Computed properties of Co6Al5Si (Cmmm)

The starting structure is a calculated one from the Alexandria database (agm006072879).

Method
Our DFT code relaxed the cell in PBEsol, with our DFT code's soft PAW datasets, plane waves to 420 eV, Gaussian smearing of 0.1 eV. That geometry also served for TM (VASP). A copy was also relaxed with the hybrid HSE06 (our DFT code) and the machine-learned potential SevenNet-l3i5.

Computing times, on virtual CPUs of a shared Intel Xeon server
Method | k-points | One run
PBEsol (our DFT code) | 9×9×6 | 3.1 min on 1 CPU
TM (VASP) | 9×9×6 | not given
r2SCAN (our DFT code) | 9×9×6 | 82 s on 2 CPUs
HSE06 (our DFT code) | 9×9×6 | 1.8 min on 16 CPUs
HSEsol (our DFT code) | 9×9×6 | 2.5 min on 16 CPUs
SevenNet-l3i5 | n/a | 1.5 s on 1 CPU
One run is the wall time to compute the 12-atom cell from scratch, at fixed geometry with those k-points, plus any analysis of its bands, orbitals and charges, which differs between methods.

HSE06 tends to make a metal's bands too wide and its moments too large, so a GGA is often nearer to measurement. TM is Tao and Mo's meta-GGA, which comes from an expansion of the density matrix. The density of states is a broadened average over interpolated bands, and can be 20% or more from the value at the Fermi level itself. The spins were started parallel, and another order may lie lower.

Structure
The crystal is orthorhombic (Cmmm). Its primitive cell in POSCAR format:
Co6Al5Si
1.0
1.9879 -5.965 0
1.9879 5.965 0
0 0 5.607
Al Si Co
5 1 6
Direct
0.5 0.5 0
0.8329 0.1671 0
0.1671 0.8329 0
0.831 0.169 0.5
0.169 0.831 0.5
0.5 0.5 0.5
0 0 0.2595
0 0 0.7405
0.6626 0.3374 0.2541
0.3374 0.6626 0.7459
0.3374 0.6626 0.2541
0.6626 0.3374 0.7459

Stability
At 0 K, PBEsol finds no imaginary vibration at the zone centre.

Properties
Formation energy (eV/atom): PBEsol gives −0.630, SevenNet-l3i5 gives −0.650
Spin moment per atom (μB): PBEsol gives 0.10, HSE06 gives 0.28, TM gives 0.14
Volume per atom (Å³): PBEsol gives 11.08, SevenNet-l3i5 gives 11.45
Bulk modulus (GPa): PBEsol gives 199, SevenNet-l3i5 gives 185
Density of states within 0.4 eV of E_F (states/eV per atom): PBEsol gives 0.55, HSE06 gives 0.29, TM gives 0.43
Shear modulus (GPa): PBEsol gives 88, SevenNet-l3i5 gives 75
Debye temperature from elasticity (K): PBEsol gives 551, SevenNet-l3i5 gives 513

It has no band gap in PBEsol, and the states at the Fermi level are mainly Co d. It has none in HSE06 or HSEsol either.